Relaxed structures: Cu

One point defect at a time was put into pure Cu: Cu vacancy (site 1 of 2); O interstitial; B interstitial. The perfect cell has 36 atoms. Its lattice was held, and the atoms relaxed.

A neutral Cu vacancy (site 1 of 2) in Cu (P63/mmc), 36-atom cell, relaxed in PBEsol (VASP):
{"group": "P-3m1", "cell": {"a": 7.552, "c": 8.278}, "sites": [["Cu", "1b", 0, 0, 0.5], ["Cu", "2d", "1/3", "2/3", 0.4999], ["Cu", "2d", "1/3", "2/3", 0.9989], ["Cu", "6g", 0, 0.3295, 0], ["Cu", "6h", 0, 0.3334, 0.5], ["Cu", "6i", 0.1102, 0.2205, 0.2478], ["Cu", "6i", 0.1109, 0.5555, 0.2484], ["Cu", "6i", 0.2217, 0.4434, 0.7503]]}

A neutral O interstitial in Cu (P63/mmc), 36-atom cell, relaxed in PBEsol (VASP):
{"group": "P3m1", "cell": {"a": 7.552, "c": 8.278}, "sites": [["Cu", "1a", 0, 0, 0.7536], ["Cu", "1b", "1/3", "2/3", 0.7517], ["Cu", "1c", "2/3", "1/3", 0.7489], ["Cu", "3d", 0.1106, 0.5553, 0.5007], ["Cu", "3d", 0.1113, 0.5557, 0.0016], ["Cu", "3d", 0.112, 0.2239, 0.9976], ["Cu", "3d", 0.12, 0.24, 0.5124], ["Cu", "3d", 0.2234, 0.4467, 0.2501], ["Cu", "3d", 0.2432, 0.1216, 0.236], ["Cu", "3d", 0.4464, 0.2232, 0.5007], ["Cu", "3d", 0.4468, 0.2234, 0.996], ["Cu", "3d", 0.5556, 0.1113, 0.2499], ["Cu", "6e", 0.3354, 0.0007, 0.7524], ["O", "1a", 0, 0, 0.3706]]}

A neutral B interstitial in Cu (P63/mmc), 36-atom cell, relaxed in PBEsol (VASP):
{"group": "P3m1", "cell": {"a": 7.552, "c": 8.278}, "sites": [["B", "1a", 0, 0, 0.3755], ["Cu", "1a", 0, 0, 0.7515], ["Cu", "1b", "1/3", "2/3", 0.7511], ["Cu", "1c", "2/3", "1/3", 0.7449], ["Cu", "3d", 0.111, 0.5555, 0.5017], ["Cu", "3d", 0.1118, 0.2236, 0.9963], ["Cu", "3d", 0.1118, 0.5559, 0.0031], ["Cu", "3d", 0.1189, 0.2378, 0.5124], ["Cu", "3d", 0.2226, 0.4451, 0.2519], ["Cu", "3d", 0.2366, 0.1183, 0.2362], ["Cu", "3d", 0.4446, 0.2223, 0.4987], ["Cu", "3d", 0.4479, 0.224, 0.9953], ["Cu", "3d", 0.556, 0.1119, 0.2487], ["Cu", "6e", 0.3361, 0.0009, 0.7531]]}
